Relaxed structures: CuInSn

Films of CuInSn with (11-20) faces were cut to different thicknesses. Each has the bulk's composition, and bare surfaces. Indices refer to the conventional cell of the ordered crystal (R-3m). On the cubic axes of the simpler crystal in which In and Sn aren't told apart, (11-20) is of the type {110}. The in-plane lattice was held at the bulk's, and all atoms relaxed.

The (11-20) surface of CuInSn (R-3m), 4.5 Å film, relaxed in r2SCAN:
12
Lattice="7.7771 -0.0025 0 -2.5937 7.3378 0 0 0 15.2335" pbc="T T F"
In 6.528 0.877 6.506
Sn 3.919 2.712 6.467
Sn 1.264 4.624 6.467
In -1.345 6.458 6.506
Cu 1.328 1.898 6.611
Cu 3.855 5.437 6.611
Cu 5.152 1.768 8.622
Cu 0.031 5.567 8.622
In -0.048 2.789 8.728
In 5.231 4.546 8.728
Sn 2.561 0.955 8.766
Sn 2.622 6.381 8.766

The (11-20) surface of CuInSn (R-3m), 4.5 Å film, relaxed in PBEsol:
12
Lattice="7.7383 -0.0002 0 -2.5786 7.2949 0 0 0 15.2335" pbc="T T F"
In 6.497 0.879 6.508
Sn 3.891 2.705 6.466
Sn 1.268 4.589 6.466
In -1.337 6.415 6.508
Cu 1.325 1.876 6.611
Cu 3.835 5.418 6.611
Cu 5.124 1.771 8.622
Cu 0.036 5.524 8.622
In -0.048 2.768 8.726
In 5.207 4.527 8.726
Sn 2.558 0.942 8.767
Sn 2.602 6.353 8.767

The (11-20) surface of CuInSn (R-3m), 6.7 Å film, relaxed in r2SCAN:
18
Lattice="7.7771 -0.0025 0 -2.5937 7.3378 0 0 0 17.467" pbc="T T F"
In 6.518 0.932 6.446
Sn 3.925 2.75 6.376
Sn 1.258 4.585 6.376
In -1.334 6.404 6.446
Cu 1.361 1.893 6.657
Cu 3.822 5.442 6.657
Sn 2.654 0.917 8.733
Cu 5.166 1.805 8.733
In -0.036 2.839 8.733
In 5.219 4.496 8.733
Cu 0.017 5.53 8.733
Sn 2.53 6.419 8.733
Cu 1.361 1.893 10.809
Cu 3.822 5.442 10.809
In 6.518 0.932 11.021
In -1.334 6.404 11.021
Sn 3.925 2.75 11.091
Sn 1.258 4.585 11.091

The (11-20) surface of CuInSn (R-3m), 6.7 Å film, relaxed in PBEsol:
18
Lattice="7.7383 -0.0002 0 -2.5786 7.2949 0 0 0 17.467" pbc="T T F"
Sn 3.902 2.74 6.397
Sn 1.257 4.555 6.397
In 6.48 0.925 6.453
In -1.32 6.369 6.453
Cu 1.348 1.873 6.654
Cu 3.812 5.421 6.654
Sn 2.627 0.907 8.733
Cu 5.133 1.802 8.733
In -0.038 2.809 8.733
In 5.197 4.486 8.733
Cu 0.027 5.493 8.733
Sn 2.532 6.388 8.733
Cu 1.348 1.873 10.813
Cu 3.812 5.421 10.813
In 6.48 0.925 11.014
In -1.32 6.369 11.014
Sn 3.902 2.74 11.07
Sn 1.257 4.555 11.07

The (11-20) surface of CuInSn (R-3m), 8.9 Å film, relaxed in r2SCAN:
24
Lattice="7.7771 -0.0025 0 -2.5937 7.3378 0 0 0 19.7004" pbc="T T F"
In 6.496 0.935 6.406
Sn 3.951 2.72 6.439
Sn 1.233 4.616 6.439
In -1.312 6.4 6.406
Cu 1.33 1.889 6.627
Cu 3.854 5.446 6.627
Sn 2.593 0.888 8.676
In -0.068 2.769 8.694
In 5.252 4.567 8.694
Sn 2.591 6.447 8.676
Cu 5.127 1.815 8.829
Cu 0.056 5.52 8.829
Cu 1.353 1.851 10.872
Cu 3.83 5.484 10.872
In 6.549 0.898 11.006
Sn 3.888 2.778 11.024
Sn 1.296 4.557 11.024
In -1.365 6.438 11.006
Cu 5.151 1.777 13.073
Cu 0.033 5.558 13.073
Sn 2.53 0.947 13.262
In -0.015 2.731 13.295
In 5.199 4.604 13.295
Sn 2.654 6.389 13.262

The (11-20) surface of CuInSn (R-3m), 8.9 Å film, relaxed in PBEsol:
24
Lattice="7.7383 -0.0002 0 -2.5786 7.2949 0 0 0 19.7004" pbc="T T F"
In 6.463 0.931 6.429
In -1.304 6.364 6.429
Sn 3.924 2.713 6.46
Sn 1.236 4.582 6.46
Cu 1.322 1.871 6.634
Cu 3.837 5.424 6.634
Sn 2.576 0.883 8.692
In -0.065 2.747 8.706
In 5.225 4.548 8.706
Sn 2.583 6.411 8.692
Cu 5.104 1.809 8.826
Cu 0.056 5.486 8.826
Cu 1.345 1.839 10.874
Cu 3.814 5.456 10.874
In 6.514 0.901 10.995
Sn 3.873 2.764 11.009
Sn 1.287 4.531 11.009
In -1.355 6.394 10.995
Cu 5.127 1.777 13.066
Cu 0.033 5.518 13.066
Sn 2.525 0.934 13.24
Sn 2.635 6.36 13.24
In -0.014 2.717 13.271
In 5.174 4.578 13.271
